Relaxed structures: SrPdAgGe2

In SrPdAgGe2, one Pd atom in 5 was replaced by Co, Zn or In. All runs used one cell of 25 atoms, in which the atoms and the lattice relaxed.

SrPdAgGe2 (I-4m2), relaxed in r2SCAN+rVV10:
{"group": "I-4m2", "cell": {"a": 4.433, "c": 10.307}, "sites": [["Ag", "2d", 0, 0.5, 0.75], ["Ge", "4e", 0, 0, 0.3788], ["Pd", "2c", 0, 0.5, 0.25], ["Sr", "2a", 0, 0, 0]]}

SrPdAgGe2 (I-4m2), relaxed in HSE12:
{"group": "I-4m2", "cell": {"a": 4.488, "c": 10.23}, "sites": [["Ag", "2d", 0, 0.5, 0.75], ["Ge", "4e", 0, 0, 0.3782], ["Pd", "2c", 0, 0.5, 0.25], ["Sr", "2a", 0, 0, 0]]}

Co substituting for Pd in SrPdAgGe2 (I-4m2), 1 in 5, spin-polarized, relaxed in r2SCAN:
{"group": "I-4", "cell": {"a": 9.919, "c": 10.377}, "sites": [["Ag", "2a", 0, 0, 0], ["Ag", "8g", 0.0996, 0.7006, 0.5], ["Co", "2b", 0, 0, 0.5], ["Ge", "4f", 0, 0.5, 0.129], ["Ge", "8g", 0.0967, 0.1935, 0.6287], ["Ge", "8g", 0.0998, 0.1996, 0.8721], ["Pd", "8g", 0.1008, 0.6985, 0.9993], ["Sr", "2d", 0, 0.5, 0.75], ["Sr", "8g", 0.101, 0.2009, 0.2493]]}

Co substituting for Pd in SrPdAgGe2 (I-4m2), 1 in 5, spin-polarized, relaxed in PBEsol:
{"group": "I-4", "cell": {"a": 9.825, "c": 10.26}, "sites": [["Ag", "2a", 0, 0, 0], ["Ag", "8g", 0.0986, 0.7, 0.5012], ["Co", "2b", 0, 0, 0.5], ["Ge", "4f", 0, 0.5, 0.1274], ["Ge", "8g", 0.0928, 0.1838, 0.6251], ["Ge", "8g", 0.0974, 0.2009, 0.8735], ["Pd", "8g", 0.108, 0.6975, 0.9987], ["Sr", "2d", 0, 0.5, 0.75], ["Sr", "8g", 0.1014, 0.2023, 0.2475]]}

Co substituting for Pd in SrPdAgGe2 (I-4m2), 1 in 5, spin-polarized, relaxed in r2SCAN+rVV10:
{"group": "I-4", "cell": {"a": 9.861, "c": 10.343}, "sites": [["Ag", "2a", 0, 0, 0], ["Ag", "8g", 0.0998, 0.7003, 0.5], ["Co", "2b", 0, 0, 0.5], ["Ge", "4f", 0, 0.5, 0.1294], ["Ge", "8g", 0.0964, 0.193, 0.6285], ["Ge", "8g", 0.0997, 0.1995, 0.8716], ["Pd", "8g", 0.1008, 0.6986, 0.9992], ["Sr", "2d", 0, 0.5, 0.75], ["Sr", "8g", 0.101, 0.2009, 0.2493]]}

Zn substituting for Pd in SrPdAgGe2 (I-4m2), 1 in 5, relaxed in r2SCAN:
{"group": "I-4", "cell": {"a": 9.943, "c": 10.429}, "sites": [["Ag", "2a", 0, 0, 0], ["Ag", "8g", 0.1009, 0.6993, 0.4993], ["Ge", "4f", 0, 0.5, 0.1288], ["Ge", "8g", 0.1, 0.1993, 0.8728], ["Ge", "8g", 0.1009, 0.2034, 0.6325], ["Pd", "8g", 0.0999, 0.6975, 0.0011], ["Sr", "2d", 0, 0.5, 0.75], ["Sr", "8g", 0.0998, 0.1991, 0.2491], ["Zn", "2b", 0, 0, 0.5]]}

Zn substituting for Pd in SrPdAgGe2 (I-4m2), 1 in 5, relaxed in PBEsol:
{"group": "I-4", "cell": {"a": 9.849, "c": 10.353}, "sites": [["Ag", "2a", 0, 0, 0], ["Ag", "8g", 0.1004, 0.6998, 0.4991], ["Ge", "4f", 0, 0.5, 0.1282], ["Ge", "8g", 0.1002, 0.1996, 0.8738], ["Ge", "8g", 0.1014, 0.204, 0.6318], ["Pd", "8g", 0.0996, 0.6981, 0.0011], ["Sr", "2d", 0, 0.5, 0.75], ["Sr", "8g", 0.0996, 0.199, 0.2494], ["Zn", "2b", 0, 0, 0.5]]}

Zn substituting for Pd in SrPdAgGe2 (I-4m2), 1 in 5, relaxed in r2SCAN+rVV10:
{"group": "I-4", "cell": {"a": 9.885, "c": 10.393}, "sites": [["Ag", "2a", 0, 0, 0], ["Ag", "8g", 0.101, 0.6993, 0.4993], ["Ge", "4f", 0, 0.5, 0.1292], ["Ge", "8g", 0.0999, 0.1993, 0.8723], ["Ge", "8g", 0.1008, 0.2033, 0.6325], ["Pd", "8g", 0.0999, 0.6978, 0.0012], ["Sr", "2d", 0, 0.5, 0.75], ["Sr", "8g", 0.0998, 0.1991, 0.2493], ["Zn", "2b", 0, 0, 0.5]]}

In substituting for Pd in SrPdAgGe2 (I-4m2), 1 in 5, relaxed in r2SCAN:
{"group": "I-4", "cell": {"a": 9.961, "c": 10.585}, "sites": [["Ag", "2a", 0, 0, 0], ["Ag", "8g", 0.0996, 0.6993, 0.4995], ["Ge", "4f", 0, 0.5, 0.1302], ["Ge", "8g", 0.101, 0.1991, 0.8752], ["Ge", "8g", 0.1059, 0.2126, 0.6385], ["In", "2b", 0, 0, 0.5], ["Pd", "8g", 0.0976, 0.6967, 0.002], ["Sr", "2d", 0, 0.5, 0.75], ["Sr", "8g", 0.0991, 0.2006, 0.2455]]}

In substituting for Pd in SrPdAgGe2 (I-4m2), 1 in 5, relaxed in PBEsol:
{"group": "I-4", "cell": {"a": 9.871, "c": 10.497}, "sites": [["Ag", "2a", 0, 0, 0], ["Ag", "8g", 0.0988, 0.7003, 0.4992], ["Ge", "4f", 0, 0.5, 0.1293], ["Ge", "8g", 0.1012, 0.1996, 0.8765], ["Ge", "8g", 0.1069, 0.2137, 0.638], ["In", "2b", 0, 0, 0.5], ["Pd", "8g", 0.0971, 0.6972, 0.0022], ["Sr", "2d", 0, 0.5, 0.75], ["Sr", "8g", 0.0987, 0.2003, 0.2459]]}

In substituting for Pd in SrPdAgGe2 (I-4m2), 1 in 5, relaxed in r2SCAN+rVV10:
{"group": "I-4", "cell": {"a": 9.901, "c": 10.55}, "sites": [["Ag", "2a", 0, 0, 0], ["Ag", "8g", 0.0995, 0.6994, 0.4994], ["Ge", "4f", 0, 0.5, 0.1306], ["Ge", "8g", 0.101, 0.1992, 0.8748], ["Ge", "8g", 0.1059, 0.2126, 0.6387], ["In", "2b", 0, 0, 0.5], ["Pd", "8g", 0.0976, 0.6969, 0.002], ["Sr", "2d", 0, 0.5, 0.75], ["Sr", "8g", 0.099, 0.2004, 0.2458]]}

In substituting for Pd in SrPdAgGe2 (I-4m2), 1 in 5, relaxed in HSE06:
{"group": "I-4", "cell": {"a": 10.013, "c": 10.532}, "sites": [["Ag", "2a", 0, 0, 0], ["Ag", "8g", 0.0993, 0.6999, 0.4996], ["Ge", "4f", 0, 0.5, 0.1299], ["Ge", "8g", 0.1007, 0.1992, 0.8763], ["Ge", "8g", 0.1059, 0.2126, 0.6388], ["In", "2b", 0, 0, 0.5], ["Pd", "8g", 0.0981, 0.696, 0.002], ["Sr", "2d", 0, 0.5, 0.75], ["Sr", "8g", 0.099, 0.2005, 0.2448]]}

In substituting for Pd in SrPdAgGe2 (I-4m2), 1 in 5, relaxed in HSE12:
{"group": "I-4", "cell": {"a": 10.006, "c": 10.506}, "sites": [["Ag", "2a", 0, 0, 0], ["Ag", "8g", 0.0995, 0.6997, 0.4997], ["Ge", "4f", 0, 0.5, 0.1303], ["Ge", "8g", 0.1005, 0.1991, 0.8759], ["Ge", "8g", 0.1056, 0.2123, 0.6391], ["In", "2b", 0, 0, 0.5], ["Pd", "8g", 0.0983, 0.6957, 0.0021], ["Sr", "2d", 0, 0.5, 0.75], ["Sr", "8g", 0.0991, 0.2004, 0.2446]]}
